Crystal record: Fe3Ni5 (Amm2)

Fe3Ni5 was derived from Fe3Co5 (Amm2; itself made from Co by substitution) by replacing Co by Ni.

Structure relaxed by PBEsol in the program VASP. Also run on that structure: LAK (VASP). Relaxed separately: the machine-learned potential PET-OMat-S.

Computing times, on virtual CPUs of a shared server
Method | k-points | One run
PBEsol (VASP) | 9×8×8 | 2 min on 8 CPUs
LAK (VASP) | 9×8×8 | 13 min on 8 CPUs
PET-OMat-S | n/a | under 1 s on 1 CPU
One run is the wall time to compute the 8-atom cell from scratch, at fixed geometry with those k-points, plus any analysis of its bands, orbitals and charges, which differs between methods.

The density of states is a broadened average over interpolated bands, and can be 20% or more from the value at the Fermi level itself. Bulk Fe3Ni5 was computed with parallel spins. At its relaxed geometry under PBEsol, one antiparallel start ends about 50 meV per magnetic atom higher, and no other order was tried.

The crystal is orthorhombic (Amm2). Its primitive cell in extended XYZ format, in Å:
8
Lattice="0 4.0332 0 -2.4614 0 4.2976 2.4614 0 4.2976" pbc="T T T"
Fe 1.243 2.017 4.983
Fe -1.243 2.017 4.983
Fe 0 0 1.468
Ni 0 2.017 7.137
Ni 1.243 0 3.591
Ni 0 0 5.755
Ni 0 2.017 2.873
Ni -1.243 0 3.591

At 0 K, PET-OMat-S finds no imaginary vibration in a supercell of 64 atoms.

Property | PBEsol | PET-OMat-S | LAK
Formation energy (eV/atom) | −0.003 | −0.017 | n/a
Spin moment per atom (μB) | 1.33 | n/a | 1.53
Volume per atom (Å³) | 10.67 | 10.53 | n/a
Bulk modulus (GPa) | n/a | 241 | n/a
Density of states within 0.4 eV of E_F (states/eV per atom) | 1.07 | n/a | 0.71

It has no band gap in PBEsol, and the states at the Fermi level are mainly Ni d and Fe d. The force field EAM disagrees on the bulk modulus, giving 139 GPa.